Relaxed structures: HfZr4C2N3

Biaxial strain was applied to HfZr4C2N3 in the (001) plane. Positive strain is tensile. Indices refer to the conventional cell of the ordered crystal (Cm). The atoms and the rest of the lattice relaxed, so that the only stress is the imposed one.

HfZr4C2N3 (Cm), -0.8% biaxial strain in the (001) plane, relaxed in PBE:
{"group": "Cm", "cell": {"a": 10.781, "b": 3.25, "c": 8.045, "beta": 119.35}, "sites": [["C", "2a", 0.3, 0.5, 0.1984], ["C", "2a", 0.3987, 0, 0.6032], ["Hf", "2a", 0.2996, 0.5, 0.6973], ["N", "2a", 0.1018, 0.5, 0.4042], ["N", "2a", 0.2027, 0, 0.8006], ["N", "2a", 0.4971, 0.5, 0.9938], ["Zr", "2a", 0.1005, 0.5, 0.9004], ["Zr", "2a", 0.2011, 0, 0.2992], ["Zr", "2a", 0.4012, 0, 0.1035], ["Zr", "2a", 0.4973, 0.5, 0.4994]]}

HfZr4C2N3 (Cm), -1.6% biaxial strain in the (001) plane, relaxed in PBE:
{"group": "Cm", "cell": {"a": 10.694, "b": 3.224, "c": 8.064, "beta": 119.15}, "sites": [["C", "2a", 0.3, 0.5, 0.1984], ["C", "2a", 0.3988, 0, 0.6032], ["Hf", "2a", 0.2993, 0.5, 0.6973], ["N", "2a", 0.1019, 0.5, 0.4044], ["N", "2a", 0.2027, 0, 0.8009], ["N", "2a", 0.4969, 0.5, 0.9933], ["Zr", "2a", 0.1006, 0.5, 0.9005], ["Zr", "2a", 0.201, 0, 0.2994], ["Zr", "2a", 0.4016, 0, 0.1036], ["Zr", "2a", 0.4972, 0.5, 0.499]]}

HfZr4C2N3 (Cm), -2.4% biaxial strain in the (001) plane, relaxed in PBE:
{"group": "Cm", "cell": {"a": 10.607, "b": 3.197, "c": 8.088, "beta": 118.97}, "sites": [["C", "2a", 0.101, 0.5, 0.3966], ["C", "2a", 0.2001, 0, 0.8016], ["Hf", "2a", 0.201, 0, 0.3028], ["N", "2a", 0.0033, 0, 0.0073], ["N", "2a", 0.2973, 0.5, 0.1988], ["N", "2a", 0.398, 0, 0.5953], ["Zr", "2a", 0.003, 0, 0.5015], ["Zr", "2a", 0.0979, 0.5, 0.8962], ["Zr", "2a", 0.2992, 0.5, 0.7003], ["Zr", "2a", 0.3992, 0, 0.0995]]}

HfZr4C2N3 (Cm), -2.4% biaxial strain in the (001) plane, other dimensions held, relaxed in PBE:
{"group": "Cm", "cell": {"a": 10.607, "b": 3.197, "c": 7.982, "beta": 118.98}, "sites": [["C", "2a", 0.1011, 0.5, 0.3968], ["C", "2a", 0.2, 0, 0.8016], ["Hf", "2a", 0.2008, 0, 0.3025], ["N", "2a", 0.003, 0, 0.0065], ["N", "2a", 0.2974, 0.5, 0.1991], ["N", "2a", 0.3982, 0, 0.5957], ["Zr", "2a", 0.0026, 0, 0.501], ["Zr", "2a", 0.0982, 0.5, 0.8966], ["Zr", "2a", 0.2993, 0.5, 0.7005], ["Zr", "2a", 0.3993, 0, 0.0996]]}
